Relaxed structures: Zr3Ta5C8

One point defect at a time was put into Zr3Ta5C8: C vacancy (site 1 of 4); Ta-on-Zr antisite (site 2 of 2); Ta vacancy (site 1 of 3). The perfect cell has 48 atoms. Its lattice was held, and the atoms relaxed.

Zr3Ta5C8 (C2/m), relaxed in r2SCAN:
{"group": "C2/m", "cell": {"a": 5.563, "b": 3.212, "c": 21.135, "beta": 95.03}, "sites": [["C", "4i", 0.0623, 0, 0.1868], ["C", "4i", 0.0645, 0.5, 0.6934], ["C", "4i", 0.1866, 0, 0.5597], ["C", "4i", 0.1889, 0.5, 0.0668], ["Ta", "2d", 0, 0.5, 0.5], ["Ta", "4i", 0.1248, 0.5, 0.8737], ["Ta", "4i", 0.2492, 0.5, 0.2471], ["Zr", "2a", 0, 0, 0], ["Zr", "4i", 0.1245, 0, 0.3737]]}

Zr3Ta5C8 (C2/m), relaxed in PBEsol:
{"group": "C2/m", "cell": {"a": 5.527, "b": 3.191, "c": 21.006, "beta": 95.03}, "sites": [["C", "4i", 0.0623, 0, 0.1868], ["C", "4i", 0.0644, 0.5, 0.6931], ["C", "4i", 0.1866, 0, 0.5598], ["C", "4i", 0.1889, 0.5, 0.0666], ["Ta", "2d", 0, 0.5, 0.5], ["Ta", "4i", 0.1248, 0.5, 0.8738], ["Ta", "4i", 0.2492, 0.5, 0.2473], ["Zr", "2a", 0, 0, 0], ["Zr", "4i", 0.1246, 0, 0.3738]]}

A neutral C vacancy (site 1 of 4) in Zr3Ta5C8 (C2/m), 48-atom cell, relaxed in r2SCAN:
47
Lattice="4.8178 -2.7816 0 4.8178 2.7816 0 -1.6059 0.9272 21.0539" pbc="T T T"
Zr 4.752 -2.744 0.035
Zr 6.423 -0.074 0.034
Zr 3.275 0.038 0.034
C 3.212 -1.855 1.39
C 1.606 0.928 1.389
C 4.817 0.927 1.389
Ta 1.606 -0.927 2.604
Ta 4.817 -0.926 2.668
Ta 3.211 1.854 2.668
C 0.01 -0.006 3.928
C 3.201 -0.006 3.93
C 6.424 0.012 3.93
Ta 3.202 -1.849 5.208
Ta 1.608 0.919 5.208
Ta 4.826 0.93 5.208
C 4.818 -0.928 6.445
C 3.212 1.855 6.445
C 1.605 -0.927 6.452
Zr 0.001 0 7.869
Zr 3.21 0 7.877
Zr 6.423 0.001 7.877
C 3.213 -1.855 9.272
C 1.605 0.926 9.272
C 4.819 0.929 9.272
Ta 1.602 -0.925 10.524
Ta 4.819 -0.932 10.521
Ta 3.217 1.856 10.521
C 0 0 11.794
C 3.212 -0.001 11.789
C 6.424 0 11.789
Zr 3.219 -1.859 13.182
Zr 1.6 0.923 13.182
Zr 4.818 0.934 13.182
C 1.607 -0.928 14.602
C 4.818 -0.927 14.601
C 3.212 1.854 14.601
Ta 3.211 0 15.818
Ta 6.423 0.001 15.818
Ta 0 0 15.933
C 3.219 -1.858 17.143
C 1.599 0.923 17.143
C 4.818 0.935 17.143
Ta 1.731 -1 18.352
Ta 4.819 -0.783 18.351
Ta 3.088 1.782 18.351
C 3.212 0 19.657
C 6.424 0 19.657

A neutral C vacancy (site 1 of 4) in Zr3Ta5C8 (C2/m), 48-atom cell, relaxed in PBEsol:
47
Lattice="4.7866 -2.7635 0 4.7866 2.7635 0 -1.5955 0.9212 20.9252" pbc="T T T"
Zr 4.723 -2.727 0.034
Zr 6.381 -0.071 0.033
Zr 3.252 0.036 0.033
C 3.192 -1.843 1.376
C 1.595 0.923 1.375
C 4.785 0.92 1.375
Ta 1.596 -0.921 2.591
Ta 4.786 -0.921 2.649
Ta 3.19 1.843 2.649
C 0.009 -0.005 3.905
C 3.181 -0.006 3.906
C 6.382 0.011 3.906
Ta 3.184 -1.838 5.179
Ta 1.597 0.915 5.179
Ta 4.793 0.923 5.179
C 1.595 -0.921 6.419
C 4.786 -0.922 6.413
C 3.192 1.843 6.413
Zr 0 0 7.823
Zr 3.19 0 7.828
Zr 6.382 0.001 7.828
C 3.192 -1.843 9.213
C 1.595 0.919 9.213
C 4.788 0.923 9.213
Ta 1.592 -0.919 10.46
Ta 4.787 -0.926 10.457
Ta 3.195 1.844 10.457
C 0 0 11.723
C 3.191 0 11.72
C 6.382 0 11.72
Zr 3.197 -1.846 13.101
Zr 1.59 0.918 13.102
Zr 4.787 0.927 13.102
C 1.594 -0.92 14.507
C 4.787 -0.924 14.506
C 3.194 1.844 14.506
Ta 3.191 0 15.725
Ta 6.382 0 15.725
Ta 0 0 15.823
C 3.197 -1.846 17.037
C 1.589 0.917 17.038
C 4.787 0.928 17.038
Ta 1.712 -0.988 18.243
Ta 4.787 -0.788 18.243
Ta 3.076 1.775 18.243
C 3.191 0 19.541
C 6.382 0 19.541

A neutral Ta-on-Zr antisite (site 2 of 2) in Zr3Ta5C8 (C2/m), 48-atom cell, relaxed in r2SCAN:
48
Lattice="4.8178 -2.7816 0 4.8178 2.7816 0 -1.6059 0.9272 21.0539" pbc="T T T"
C 3.212 -1.854 1.402
C 1.606 0.927 1.402
C 4.818 0.927 1.402
Ta 4.818 -0.926 2.662
Ta 3.211 1.855 2.662
Ta 6.423 1.854 2.662
C 0 0 3.938
C 3.212 0 3.938
C 6.424 0 3.938
Ta 3.213 -1.855 5.213
Ta 1.607 0.927 5.213
Ta 4.818 0.927 5.215
C 1.606 -0.927 6.47
C 4.818 -0.928 6.47
C 3.211 1.855 6.47
Zr -0.001 0 7.889
Zr 3.211 0 7.889
Zr 6.423 0 7.889
C 3.212 -1.855 9.293
C 1.606 0.927 9.293
C 4.818 0.927 9.306
Ta 1.611 -0.924 10.556
Ta 4.818 -0.933 10.556
Ta 3.206 1.858 10.556
C 3.241 0.017 11.829
C 6.394 0.017 11.829
C 4.818 2.747 11.829
Zr 3.213 -1.855 13.186
Zr 1.607 0.927 13.186
Ta 4.819 0.926 13.178
C 4.818 -0.892 14.554
C 3.243 1.837 14.554
C 6.393 1.837 14.554
Ta -0.001 0.007 15.823
Ta 3.205 -0.003 15.823
Ta 6.428 -0.003 15.822
C 3.212 -1.855 17.099
C 1.606 0.928 17.099
C 4.818 0.927 17.086
Ta 1.609 -0.927 18.372
Ta 4.819 -0.93 18.372
Ta 3.211 1.855 18.371
C 0 0.001 19.631
C 3.211 0 19.631
C 6.424 0 19.63
Zr 3.212 -1.854 21.046
Zr 1.606 0.927 21.046
Zr 4.818 0.927 21.042

A neutral Ta-on-Zr antisite (site 2 of 2) in Zr3Ta5C8 (C2/m), 48-atom cell, relaxed in PBEsol:
48
Lattice="4.7866 -2.7635 0 4.7866 2.7635 0 -1.5955 0.9212 20.9252" pbc="T T T"
C 3.191 -1.842 1.391
C 1.596 0.921 1.391
C 4.787 0.921 1.39
Ta 4.787 -0.92 2.642
Ta 3.19 1.843 2.642
Ta 6.382 1.842 2.642
C 0 0 3.914
C 3.191 0 3.914
C 6.382 0 3.914
Ta 3.191 -1.843 5.186
Ta 1.596 0.921 5.186
Ta 4.787 0.921 5.187
C 1.596 -0.921 6.436
C 4.786 -0.922 6.436
C 3.19 1.843 6.436
Zr 3.191 0.001 7.841
Zr 6.381 0 7.841
Zr 4.786 2.763 7.841
C 3.191 -1.843 9.234
C 1.596 0.921 9.234
C 4.787 0.921 9.246
Ta 1.601 -0.918 10.49
Ta 4.787 -0.928 10.49
Ta 3.185 1.846 10.491
C 3.219 0.016 11.757
C 6.354 0.016 11.757
C 4.787 2.731 11.757
Zr 3.191 -1.843 13.104
Zr 1.596 0.921 13.104
Ta 4.787 0.921 13.099
C 4.787 -0.888 14.461
C 3.22 1.826 14.461
C 6.353 1.826 14.461
Ta 0 0.009 15.722
Ta 3.183 -0.004 15.722
Ta 6.389 -0.004 15.722
C 3.191 -1.843 16.995
C 1.596 0.921 16.995
C 4.787 0.921 16.982
Ta 1.597 -0.921 18.263
Ta 4.787 -0.923 18.263
Ta 3.19 1.843 18.262
C 0 0 19.514
C 3.191 0 19.514
C 6.383 0 19.514
Zr 3.191 -1.842 20.917
Zr 1.595 0.921 20.917
Zr 4.787 0.921 20.914

A neutral Ta vacancy (site 1 of 3) in Zr3Ta5C8 (C2/m), 48-atom cell, relaxed in r2SCAN:
47
Lattice="4.8178 -2.7816 0 4.8178 2.7816 0 -1.6059 0.9272 21.0539" pbc="T T T"
C 3.213 -1.855 1.396
C 1.606 0.927 1.402
C 4.818 0.927 1.402
Ta 1.6 -0.924 2.646
Ta 4.822 -0.925 2.645
Ta 3.212 1.85 2.645
C -0.005 0.003 3.92
C 3.212 -0.005 3.92
C 6.428 0.002 3.92
Ta 3.214 -1.855 5.203
Ta 1.606 0.927 5.198
Ta 4.818 0.928 5.198
C 1.606 -0.927 6.45
C 4.816 -0.929 6.451
C 3.212 1.856 6.451
Zr 0 0 7.866
Zr 3.212 0 7.865
Zr 6.424 0 7.865
C 3.213 -1.855 9.271
C 1.605 0.927 9.271
C 4.817 0.928 9.271
Ta 1.605 -0.927 10.531
Ta 4.817 -0.927 10.53
Ta 3.211 1.855 10.53
C 0.004 -0.002 11.792
C 3.208 -0.002 11.792
C 6.423 0.004 11.792
Zr 3.217 -1.857 13.201
Zr 1.606 0.933 13.202
Zr 4.813 0.924 13.202
C 1.606 -0.927 14.597
C 4.818 -0.927 14.604
C 3.212 1.854 14.604
Ta 0.041 -0.024 15.903
Ta 3.172 -0.024 15.903
Ta 6.424 0.047 15.903
C 3.257 -1.88 17.078
C 4.772 0.9 17.079
C 1.606 0.981 17.079
Ta 4.819 -0.927 18.436
Ta 3.213 1.854 18.436
C 6.424 -0.101 19.675
C -0.087 0.05 19.674
C 3.3 0.051 19.675
Zr 3.18 -1.836 21
Zr 1.606 0.89 21.002
Zr 4.85 0.945 21.002

A neutral Ta vacancy (site 1 of 3) in Zr3Ta5C8 (C2/m), 48-atom cell, relaxed in PBEsol:
47
Lattice="4.7866 -2.7635 0 4.7866 2.7635 0 -1.5955 0.9212 20.9252" pbc="T T T"
C 3.191 -1.843 1.378
C 1.595 0.921 1.383
C 4.786 0.921 1.383
Ta 1.589 -0.918 2.625
Ta 4.79 -0.919 2.625
Ta 3.191 1.838 2.625
C -0.005 0.003 3.894
C 3.191 -0.005 3.894
C 6.386 0.002 3.894
Ta 3.193 -1.844 5.173
Ta 1.595 0.921 5.169
Ta 4.787 0.922 5.169
C 1.596 -0.921 6.415
C 4.786 -0.922 6.417
C 3.192 1.844 6.417
Zr 0 0 7.819
Zr 3.191 0 7.818
Zr 6.382 0 7.818
C 3.192 -1.843 9.215
C 1.595 0.921 9.214
C 4.786 0.922 9.214
Ta 1.595 -0.921 10.467
Ta 4.786 -0.921 10.467
Ta 3.191 1.843 10.467
C 0.004 -0.002 11.726
C 3.187 -0.002 11.725
C 6.382 0.004 11.725
Zr 3.196 -1.845 13.122
Zr 1.596 0.926 13.123
Zr 4.782 0.919 13.123
C 1.595 -0.921 14.505
C 4.787 -0.921 14.517
C 3.191 1.842 14.517
Ta 0.039 -0.022 15.801
Ta 3.153 -0.022 15.802
Ta 6.383 0.044 15.802
C 3.223 -1.861 16.988
C 4.754 0.902 16.988
C 1.596 0.959 16.988
Ta 4.787 -0.922 18.316
Ta 3.192 1.842 18.316
C -0.07 0.041 19.55
C 6.382 -0.082 19.55
C 3.262 0.041 19.55
Zr 3.162 -1.826 20.872
Zr 1.596 0.888 20.873
Zr 4.815 0.938 20.873
